YScInGaN4 (Pm)

This crystal was modelled from Sc2InGaN4 (Amm2; itself made from InN by substitution) by replacing 50% of the Sc by Y in an ordered pattern.

Method
r2SCAN: meta-GGA DFT (our DFT code), gave the structure
HSE06: hybrid DFT (VASP), at the r2SCAN geometry
PBEsol: plane-wave DFT (our DFT code), relaxed for itself

Computing times, on virtual CPUs of a shared AMD EPYC server
Method | k-points | One run
r2SCAN (our DFT code) | 7×5×5 | 56 s on 1 CPU
PBEsol (our DFT code) | 7×5×5 | 38 s on 1 CPU
TASK (VASP) | 7×5×5 | not given
r2SCAN+D3(BJ) (our DFT code) | 7×5×5 | 32 s on 1 CPU
PBEsol0 (VASP) | 4×3×3 | not given
HSE06 (VASP) | 4×3×3 | not given
One run is the wall time to compute the 8-atom cell from scratch, at fixed geometry with those k-points, plus any analysis of its bands, orbitals and charges, which differs between methods.

Structure
{"space_group": "Pm (No. 6)", "abc_angstrom": [5.968, 3.488, 6.003], "angles": [90, 108.19, 90], "sites": [["N", "1b", 0.3897, 0.5, 0.6397], ["N", "1a", 0.354, 0, 0.1119], ["N", "1a", 0.8845, 0, 0.654], ["N", "1b", 0.8718, 0.5, 0.1003], ["Y", "1b", 0.0029, 0.5, 0.4981], ["Sc", "1b", 0.4967, 0.5, 0.9996], ["Ga", "1a", 0.9946, 0, 0.9965], ["In", "1a", 0.5059, 0, 0.4999]]}

Stability
At 0 K, r2SCAN finds no imaginary vibration at the zone centre. Its r2SCAN energy of mixing from Sc2InGaN4 and Y2InGaN4 in the Amm2 structure is +14 meV/atom.

Properties
Band gap (eV): r2SCAN gives 1.30, HSE06 gives 1.99, PBEsol gives 0.92
Formation energy (eV/atom): r2SCAN gives −0.956, PBEsol gives −0.846
Volume per atom (Å³): r2SCAN gives 14.84, PBEsol gives 14.66
Mean static permittivity: r2SCAN gives 12.5, PBEsol gives 13.1
Bulk modulus (GPa): PBEsol gives 136
Harmonic-mean electron mass (m_e): r2SCAN gives 0.258, PBEsol gives 0.248

In r2SCAN the gap is indirect; the valence edge is mainly N p. The hybrid PBEsol0 in the program VASP disagrees on the band gap, giving 2.61 eV.